Relaxed structures: SiO2

In SiO2, one Si atom in 12 (site 1 of 2) was replaced by Be or Pt. All runs used one cell of 36 atoms, in which the atoms and the lattice relaxed.

SiO2 (P-1), relaxed in r2SCAN (VASP):
{"group": "P-1", "cell": {"a": 4.859, "b": 7.318, "c": 7.35, "alpha": 94.19, "beta": 109.3, "gamma": 109.38}, "sites": [["O", "2i", 0.0106, 0.2782, 0.0681], ["O", "2i", 0.0947, 0.7355, 0.313], ["O", "2i", 0.1645, 0.2218, 0.432], ["O", "2i", 0.3468, 0.0578, 0.1874], ["O", "2i", 0.3985, 0.5579, 0.6875], ["O", "2i", 0.4539, 0.2356, 0.8131], ["Si", "2i", 0.233, 0.3207, 0.6538], ["Si", "2i", 0.2414, 0.8206, 0.1537], ["Si", "2i", 0.2807, 0.25, 0.25]]}

Be substituting for Si (site 1 of 2) in SiO2 (P-1), 1 in 12, spin-polarized, relaxed in r2SCAN (VASP):
36
Lattice="6.9851 -2.4376 -0.1202 1.2965 2.4383 6.88 -0.0031 -9.7595 0.0031" pbc="T T T"
O 5.184 -8.133 0.33
O 5.504 -3.19 0.329
Si 1.45 -8.606 1.008
Si 1.377 -3.644 1.117
O 6.854 -11.246 1.173
O 1.803 -7.047 1.269
O 6.788 -6.259 1.289
O 1.81 -2.121 1.395
Si 5.531 -7.213 1.612
Be 5.586 -2.307 1.642
O 2.384 -9.447 2.044
O 4.252 -6.299 1.964
O 2.248 -4.601 2.09
O 4.334 -1.437 2.088
Si 2.683 -6.138 2.293
Si 2.749 -1.23 2.366
O 5.899 -8.166 2.862
O 5.641 -3.149 2.98
O 2.391 -6.54 3.826
O 2.423 -1.571 3.904
Si 5.607 -8.55 4.399
Si 5.478 -3.603 4.519
O 4.033 -8.409 4.716
O 5.927 -5.148 4.668
O 6.064 -0.311 4.658
O 3.935 -3.47 4.952
Si 2.761 -7.495 5.072
Si 2.681 -2.492 5.202
O 6.451 -7.6 5.4
O 1.521 1.289 5.378
O 1.396 -3.405 5.5
O 6.424 -2.737 5.523
Si 6.816 -6.061 5.678
Si 6.95 -1.215 5.667
O 3.08 -6.577 6.365
O 2.996 -1.534 6.454

Be substituting for Si (site 1 of 2) in SiO2 (P-1), 1 in 12, spin-polarized, relaxed in PBEsol (VASP):
36
Lattice="7.0473 -2.4828 -0.1068 1.3195 2.4752 6.9427 0.0027 -9.924 0.008" pbc="T T T"
O 5.279 -8.288 0.346
O 5.577 -3.264 0.351
Si 1.462 -8.799 1.049
Si 1.39 -3.754 1.141
O 6.935 -11.483 1.261
O 1.837 -7.24 1.329
O 6.861 -6.406 1.359
O 1.828 -2.231 1.452
Si 5.59 -7.366 1.644
Be 5.642 -2.387 1.672
O 2.429 -9.683 2.028
O 4.301 -6.437 1.96
O 2.28 -4.751 2.066
O 4.375 -1.512 2.07
Si 2.729 -6.285 2.309
Si 2.797 -1.303 2.37
O 5.917 -8.328 2.906
O 5.68 -3.231 3.014
O 2.46 -6.629 3.869
O 2.5 -1.581 3.938
Si 5.652 -8.653 4.471
Si 5.537 -3.623 4.573
O 4.074 -8.52 4.812
O 5.989 -5.171 4.768
O 6.11 -0.249 4.758
O 3.986 -3.496 5.023
Si 2.79 -7.594 5.128
Si 2.719 -2.512 5.245
O 6.515 -7.661 5.424
O 1.523 1.357 5.396
O 1.42 -3.436 5.501
O 6.486 -2.717 5.549
Si 6.899 -6.123 5.729
Si 7.01 -1.19 5.732
O 3.076 -6.673 6.436
O 2.996 -1.551 6.514

Pt substituting for Si (site 1 of 2) in SiO2 (P-1), 1 in 12, spin-polarized, relaxed in r2SCAN (VASP):
36
Lattice="6.9118 -2.5159 -0.3377 1.0771 2.5435 6.8314 -0.0223 -10.122 -0.0163" pbc="T T T"
O 5.586 -8.361 0.196
O 5.872 -3.959 0.196
O 6.574 -11.394 0.539
Si 1.303 -8.93 0.785
O 1.83 -7.435 1.054
Si 1.378 -3.825 1.187
Pt 5.424 -2.539 1.402
O 2.022 -2.376 1.448
Si 5.644 -7.584 1.601
O 6.873 -6.528 1.606
O 2.406 -4.962 1.674
O 4.276 -6.773 1.837
O 1.97 -9.917 1.881
Si 2.707 -6.492 2.033
O 4.318 -1.058 1.982
Si 2.704 -1.191 2.302
O 5.862 -8.651 2.802
O 4.63 -3.582 2.822
O 2.284 -6.756 3.57
O 2.436 -1.419 3.864
Si 5.436 -8.803 4.354
Si 4.99 -3.703 4.407
O 3.842 -8.66 4.501
Si 2.57 -7.736 4.817
O 5.391 -5.22 4.775
O 6.229 -2.74 4.828
O 5.833 -0.135 4.954
O 1.056 -3.325 5.072
O 1.344 1.398 5.063
O 6.166 -7.669 5.232
Si 2.354 -2.371 5.153
O 3.68 -3.29 5.256
Si 6.812 -1.343 5.379
Si 6.55 -6.128 5.454
O 2.816 -6.837 6.134
O 2.232 -1.405 6.43

Pt substituting for Si (site 1 of 2) in SiO2 (P-1), 1 in 12, spin-polarized, relaxed in PBEsol (VASP):
36
Lattice="6.9414 -2.5512 -0.3448 1.0759 2.579 6.8563 -0.0104 -10.2292 -0.031" pbc="T T T"
O 5.601 -8.44 0.174
O 5.883 -3.997 0.22
O 6.612 -11.553 0.477
Si 1.323 -9.066 0.776
O 1.847 -7.563 1.068
Si 1.394 -3.896 1.185
Pt 5.453 -2.565 1.402
O 2.055 -2.447 1.455
Si 5.669 -7.668 1.591
O 6.907 -6.608 1.599
O 2.411 -5.058 1.661
O 4.3 -6.849 1.847
O 1.987 -10.08 1.86
Si 2.717 -6.593 2.037
O 4.356 -1.078 1.96
Si 2.736 -1.243 2.297
O 5.893 -8.75 2.79
O 4.599 -3.559 2.821
O 2.285 -6.834 3.584
O 2.474 -1.438 3.874
Si 5.463 -8.868 4.353
Si 5.007 -3.7 4.404
O 3.856 -8.762 4.495
O 5.439 -5.222 4.746
Si 2.593 -7.818 4.832
O 6.23 -2.711 4.841
O 5.874 -0.086 4.991
O 1.067 -3.354 5.073
O 1.353 1.419 5.123
O 6.164 -7.7 5.221
Si 2.373 -2.398 5.167
O 3.693 -3.336 5.288
Si 6.574 -6.158 5.444
Si 6.828 -1.321 5.413
O 2.87 -6.903 6.139
O 2.242 -1.418 6.443
